Relaxed structures: SnGe15

In SnGe15, one Ge atom in 45 (site 5 of 15) was replaced by Al, As or Sb. All runs used one cell of 48 atoms, in which the atoms and the lattice relaxed.

Al substituting for Ge (site 5 of 15) in SnGe15 (P3m1), 1 in 45, relaxed in r2SCAN:
{"group": "P31m", "cell": {"a": 6.983, "c": 26.774}, "sites": [["Al", "1a", 0, 0, 0.3925], ["Ge", "1a", 0, 0, 0.1471], ["Ge", "1a", 0, 0, 0.2397], ["Ge", "1a", 0, 0, 0.4847], ["Ge", "1a", 0, 0, 0.6386], ["Ge", "1a", 0, 0, 0.7311], ["Ge", "1a", 0, 0, 0.8854], ["Ge", "1a", 0, 0, 0.9768], ["Ge", "2b", "1/3", "2/3", 0.146], ["Ge", "2b", "1/3", "2/3", 0.2382], ["Ge", "2b", "1/3", "2/3", 0.3917], ["Ge", "2b", "1/3", "2/3", 0.4844], ["Ge", "2b", "1/3", "2/3", 0.6394], ["Ge", "2b", "1/3", "2/3", 0.7316], ["Ge", "2b", "1/3", "2/3", 0.8854], ["Ge", "2b", "1/3", "2/3", 0.9769], ["Ge", "3c", 0, 0.6637, 0.27], ["Ge", "3c", 0, 0.6652, 0.6083], ["Ge", "3c", 0, 0.6653, 0.362], ["Ge", "3c", 0, 0.6668, 0.8545], ["Ge", "3c", 0, 0.667, 0.7623], ["Ge", "3c", 0, 0.6674, 0.1156], ["Ge", "3c", 0, 0.668, 0.516], ["Sn", "3c", 0, 0.6669, 0.0168]]}

Al substituting for Ge (site 5 of 15) in SnGe15 (P3m1), 1 in 45, relaxed in PBEsol:
{"group": "P31m", "cell": {"a": 6.988, "c": 26.716}, "sites": [["Al", "1a", 0, 0, 0.3926], ["Ge", "1a", 0, 0, 0.1471], ["Ge", "1a", 0, 0, 0.2399], ["Ge", "1a", 0, 0, 0.4849], ["Ge", "1a", 0, 0, 0.6385], ["Ge", "1a", 0, 0, 0.7312], ["Ge", "1a", 0, 0, 0.8849], ["Ge", "1a", 0, 0, 0.9765], ["Ge", "2b", "1/3", "2/3", 0.1458], ["Ge", "2b", "1/3", "2/3", 0.2381], ["Ge", "2b", "1/3", "2/3", 0.3919], ["Ge", "2b", "1/3", "2/3", 0.4847], ["Ge", "2b", "1/3", "2/3", 0.6395], ["Ge", "2b", "1/3", "2/3", 0.7319], ["Ge", "2b", "1/3", "2/3", 0.8849], ["Ge", "2b", "1/3", "2/3", 0.9766], ["Ge", "3c", 0, 0.6636, 0.27], ["Ge", "3c", 0, 0.6651, 0.6086], ["Ge", "3c", 0, 0.6652, 0.3622], ["Ge", "3c", 0, 0.6668, 0.8545], ["Ge", "3c", 0, 0.6671, 0.762], ["Ge", "3c", 0, 0.6676, 0.1156], ["Ge", "3c", 0, 0.6679, 0.5162], ["Sn", "3c", 0, 0.667, 0.0168]]}

As substituting for Ge (site 5 of 15) in SnGe15 (P3m1), 1 in 45, relaxed in r2SCAN:
{"group": "P31m", "cell": {"a": 7.021, "c": 26.636}, "sites": [["As", "1a", 0, 0, 0.6079], ["Ge", "1a", 0, 0, 0.0226], ["Ge", "1a", 0, 0, 0.1149], ["Ge", "1a", 0, 0, 0.2679], ["Ge", "1a", 0, 0, 0.3608], ["Ge", "1a", 0, 0, 0.5134], ["Ge", "1a", 0, 0, 0.7613], ["Ge", "1a", 0, 0, 0.8543], ["Ge", "2b", "1/3", "2/3", 0.0225], ["Ge", "2b", "1/3", "2/3", 0.1148], ["Ge", "2b", "1/3", "2/3", 0.2682], ["Ge", "2b", "1/3", "2/3", 0.3612], ["Ge", "2b", "1/3", "2/3", 0.5142], ["Ge", "2b", "1/3", "2/3", 0.6065], ["Ge", "2b", "1/3", "2/3", 0.7611], ["Ge", "2b", "1/3", "2/3", 0.8542], ["Ge", "3c", 0, 0.3325, 0.3913], ["Ge", "3c", 0, 0.3329, 0.7315], ["Ge", "3c", 0, 0.3335, 0.145], ["Ge", "3c", 0, 0.3335, 0.8844], ["Ge", "3c", 0, 0.3335, 0.238], ["Ge", "3c", 0, 0.3347, 0.4843], ["Ge", "3c", 0, 0.3399, 0.6387], ["Sn", "3c", 0, 0.3333, 0.984]]}

As substituting for Ge (site 5 of 15) in SnGe15 (P3m1), 1 in 45, relaxed in PBEsol:
{"group": "P31m", "cell": {"a": 7.013, "c": 26.601}, "sites": [["As", "1a", 0, 0, 0.3919], ["Ge", "1a", 0, 0, 0.1461], ["Ge", "1a", 0, 0, 0.2392], ["Ge", "1a", 0, 0, 0.4864], ["Ge", "1a", 0, 0, 0.639], ["Ge", "1a", 0, 0, 0.732], ["Ge", "1a", 0, 0, 0.8848], ["Ge", "1a", 0, 0, 0.9771], ["Ge", "2b", "1/3", "2/3", 0.1463], ["Ge", "2b", "1/3", "2/3", 0.2393], ["Ge", "2b", "1/3", "2/3", 0.3934], ["Ge", "2b", "1/3", "2/3", 0.4857], ["Ge", "2b", "1/3", "2/3", 0.6385], ["Ge", "2b", "1/3", "2/3", 0.7315], ["Ge", "2b", "1/3", "2/3", 0.8849], ["Ge", "2b", "1/3", "2/3", 0.9771], ["Ge", "3c", 0, 0.6599, 0.3615], ["Ge", "3c", 0, 0.6656, 0.5155], ["Ge", "3c", 0, 0.6664, 0.7617], ["Ge", "3c", 0, 0.6665, 0.8546], ["Ge", "3c", 0, 0.6665, 0.1161], ["Ge", "3c", 0, 0.6668, 0.2688], ["Ge", "3c", 0, 0.6675, 0.6086], ["Sn", "3c", 0, 0.6668, 0.0166]]}

Sb substituting for Ge (site 5 of 15) in SnGe15 (P3m1), 1 in 45, relaxed in r2SCAN:
{"group": "P31m", "cell": {"a": 7.043, "c": 26.72}, "sites": [["Ge", "1a", 0, 0, 0.1454], ["Ge", "1a", 0, 0, 0.2388], ["Ge", "1a", 0, 0, 0.4917], ["Ge", "1a", 0, 0, 0.6397], ["Ge", "1a", 0, 0, 0.7326], ["Ge", "1a", 0, 0, 0.8851], ["Ge", "1a", 0, 0, 0.9771], ["Ge", "2b", "1/3", "2/3", 0.1442], ["Ge", "2b", "1/3", "2/3", 0.2368], ["Ge", "2b", "1/3", "2/3", 0.3938], ["Ge", "2b", "1/3", "2/3", 0.4864], ["Ge", "2b", "1/3", "2/3", 0.6402], ["Ge", "2b", "1/3", "2/3", 0.7329], ["Ge", "2b", "1/3", "2/3", 0.8853], ["Ge", "2b", "1/3", "2/3", 0.9774], ["Ge", "3c", 0, 0.6438, 0.3593], ["Ge", "3c", 0, 0.6628, 0.5173], ["Ge", "3c", 0, 0.664, 0.2669], ["Ge", "3c", 0, 0.6657, 0.6101], ["Ge", "3c", 0, 0.6666, 0.8553], ["Ge", "3c", 0, 0.6668, 0.7626], ["Ge", "3c", 0, 0.6674, 0.1146], ["Sb", "1a", 0, 0, 0.3922], ["Sn", "3c", 0, 0.6672, 0.0152]]}

Sb substituting for Ge (site 5 of 15) in SnGe15 (P3m1), 1 in 45, relaxed in PBEsol:
{"group": "P31m", "cell": {"a": 7.04, "c": 26.659}, "sites": [["Ge", "1a", 0, 0, 0.1457], ["Ge", "1a", 0, 0, 0.2391], ["Ge", "1a", 0, 0, 0.4917], ["Ge", "1a", 0, 0, 0.6392], ["Ge", "1a", 0, 0, 0.7323], ["Ge", "1a", 0, 0, 0.8847], ["Ge", "1a", 0, 0, 0.9767], ["Ge", "2b", "1/3", "2/3", 0.1442], ["Ge", "2b", "1/3", "2/3", 0.237], ["Ge", "2b", "1/3", "2/3", 0.3939], ["Ge", "2b", "1/3", "2/3", 0.4866], ["Ge", "2b", "1/3", "2/3", 0.6398], ["Ge", "2b", "1/3", "2/3", 0.7326], ["Ge", "2b", "1/3", "2/3", 0.885], ["Ge", "2b", "1/3", "2/3", 0.9771], ["Ge", "3c", 0, 0.6437, 0.3594], ["Ge", "3c", 0, 0.6627, 0.5171], ["Ge", "3c", 0, 0.6641, 0.2669], ["Ge", "3c", 0, 0.6657, 0.6101], ["Ge", "3c", 0, 0.6666, 0.8552], ["Ge", "3c", 0, 0.6668, 0.7623], ["Ge", "3c", 0, 0.6675, 0.1152], ["Sb", "1a", 0, 0, 0.392], ["Sn", "3c", 0, 0.6673, 0.0159]]}
